Crystal record: Hf4NbW3C6 (P1)

This crystal was built from Hf2Ta2C3 (C2/m) by replacing Ta by W, then replacing 25% of the W by Nb in an ordered pattern.

Structure relaxed by r2SCAN in the program VASP. Relaxed separately: the machine-learned potential PET-OMAD-S.

Computing times, on virtual CPUs of a shared Intel Xeon server
Method | k-points | One run
r2SCAN (VASP) | 7×7×6 | not given
r2SCAN (GPAW) | 7×7×6 | 23 min on 8 CPUs
PET-OMAD-S | n/a | under 1 s on 1 CPU
One run is the wall time to compute the 14-atom cell from scratch, at fixed geometry with those k-points, plus any analysis of its bands, orbitals and charges, which differs between methods.

The formation energy's elemental references include diamond-cubic C. The density of states is a broadened average over interpolated bands, and can be 20% or more from the value at the Fermi level itself.

The crystal is triclinic (P1). Its primitive cell in extended XYZ format, in Å:
14
Lattice="5.3534 -1.5942 -0.0618 -1.3213 3.1885 5.2636 -1.3211 -3.1877 5.2632" pbc="T T T"
C 2.695 -1.592 10.429
C 4.03 -1.596 5.208
C 1.716 0.001 3.94
C 0.373 0.001 9.175
C 1.023 -1.582 6.544
C 1.026 1.582 6.553
Hf 2.559 -3.19 5.97
Hf 2.574 0.002 5.98
Hf 0.149 1.596 4.493
Hf 0.153 -1.596 4.49
Nb 0.991 -0.003 1.867
W -0.287 0.004 7.102
W 1.67 -1.586 8.604
W 3.015 -1.6 3.368

Method | Formation energy (eV/atom) | Volume per atom (Å³) | Bulk modulus (GPa) | Density of states within 0.4 eV of E_F (states/eV per atom)
r2SCAN | −0.721 | 12.80 | n/a | 0.35
PET-OMAD-S | −0.656 | 12.65 | 217 | n/a

It has no band gap in r2SCAN, and the states at the Fermi level are mainly W d and Hf d.

At 0 K, PET-OMAD-S finds no imaginary vibration at the zone centre.